Relaxed structures: ScPdIn2

The outermost plane of In on both faces of a (001) film of ScPdIn2 was replaced by Mg, Al or Sn. The film has 12 atoms in its cell. They relaxed, at the in-plane lattice that an earlier step gave it.

A (001) film of ScPdIn2, about 11 Å thick (on the ordered crystal's own axes), relaxed in PBEsol:
12
Lattice="4.34 0 0 -2.17 5.1022 0 0 0 23.2258" pbc="T T F"
In 0 4.174 6.646
Pd 2.17 2.908 7.868
Sc 0 0.794 8.033
In 0 3.565 9.5
In 2.17 1.272 10.092
Pd 0 1.933 11.613
Sc 2.17 4.245 11.613
In 2.17 1.272 13.134
In 0 3.565 13.726
Sc 0 0.794 15.193
Pd 2.17 2.908 15.358
In 0 4.174 16.58

A (001) film of ScPdIn2, about 11 Å thick (on the ordered crystal's own axes), relaxed in r2SCAN:
12
Lattice="4.34 0 0 -2.17 5.1022 0 0 0 23.2258" pbc="T T F"
In 0 4.146 6.546
Pd 2.17 2.881 7.787
Sc 0 0.785 7.949
In 0 3.57 9.439
In 2.17 1.29 10.071
Pd 0 1.987 11.613
Sc 2.17 4.273 11.613
In 2.17 1.29 13.155
In 0 3.57 13.787
Sc 0 0.785 15.277
Pd 2.17 2.881 15.438
In 0 4.146 16.68

A (001) film of ScPdIn2, about 11 Å thick (on the ordered crystal's own axes), with Mg for the outermost In, relaxed in PBEsol:
12
Lattice="4.34 0 0 -2.17 5.1022 0 0 0 22.9377" pbc="T T F"
Mg 0 3.646 6.353
Pd 2.17 2.966 7.726
Sc 0 0.746 8.001
In 0 3.742 9.291
In 2.17 1.436 9.973
Pd 0 2.14 11.469
Sc 2.17 4.393 11.469
In 2.17 1.436 12.964
In 0 3.742 13.647
Sc 0 0.746 14.937
Pd 2.17 2.966 15.211
Mg 0 3.646 16.584

A (001) film of ScPdIn2, about 11 Å thick (on the ordered crystal's own axes), with Mg for the outermost In, relaxed in r2SCAN:
12
Lattice="4.34 0 0 -2.17 5.1022 0 0 0 22.9377" pbc="T T F"
Mg 0 3.606 6.285
Pd 2.17 2.954 7.657
Sc 0 0.739 7.94
In 0 3.746 9.246
In 2.17 1.458 9.951
Pd 0 2.178 11.469
Sc 2.17 4.421 11.469
In 2.17 1.458 12.986
In 0 3.746 13.692
Sc 0 0.739 14.998
Pd 2.17 2.954 15.281
Mg 0 3.606 16.652

A (001) film of ScPdIn2, about 11 Å thick (on the ordered crystal's own axes), with Al for the outermost In, relaxed in PBEsol:
12
Lattice="4.34 0 0 -2.17 5.1022 0 0 0 22.9377" pbc="T T F"
Al 0 3.935 6.718
Pd 2.17 3.046 7.701
Sc 0 0.772 7.871
In 0 3.609 9.411
In 2.17 1.331 9.911
Pd 0 1.927 11.469
Sc 2.17 4.289 11.469
In 2.17 1.331 13.027
In 0 3.609 13.526
Sc 0 0.772 15.066
Pd 2.17 3.046 15.237
Al 0 3.935 16.22

A (001) film of ScPdIn2, about 11 Å thick (on the ordered crystal's own axes), with Al for the outermost In, relaxed in r2SCAN:
12
Lattice="4.34 0 0 -2.17 5.1022 0 0 0 22.9377" pbc="T T F"
Al 0 3.826 6.612
Pd 2.17 3.009 7.599
Sc 0 0.746 7.795
In 0 3.649 9.341
In 2.17 1.386 9.886
Pd 0 2.02 11.469
Sc 2.17 4.352 11.469
In 2.17 1.386 13.051
In 0 3.649 13.597
Sc 0 0.746 15.143
Pd 2.17 3.009 15.339
Al 0 3.826 16.326

A (001) film of ScPdIn2, about 11 Å thick (on the ordered crystal's own axes), with Sn for the outermost In, relaxed in PBEsol:
12
Lattice="4.34 0 0 -2.17 5.1022 0 0 0 22.9377" pbc="T T F"
Sn 0 3.943 6.448
Sc 0 0.792 7.735
Pd 2.17 2.931 7.739
In 0 3.633 9.329
In 2.17 1.33 9.937
Pd 0 2.021 11.469
Sc 2.17 4.325 11.469
In 2.17 1.33 13.001
In 0 3.633 13.609
Sc 0 0.792 15.203
Pd 2.17 2.931 15.199
Sn 0 3.943 16.49

A (001) film of ScPdIn2, about 11 Å thick (on the ordered crystal's own axes), with Sn for the outermost In, relaxed in r2SCAN:
12
Lattice="4.34 0 0 -2.17 5.1022 0 0 0 22.9377" pbc="T T F"
Sn 0 3.874 6.341
Sc 0 0.806 7.545
Pd 2.17 2.905 7.674
In 0 3.641 9.258
In 2.17 1.35 9.909
Pd 0 2.082 11.469
Sc 2.17 4.37 11.469
In 2.17 1.35 13.029
In 0 3.641 13.679
Pd 2.17 2.905 15.264
Sc 0 0.806 15.392
Sn 0 3.874 16.597
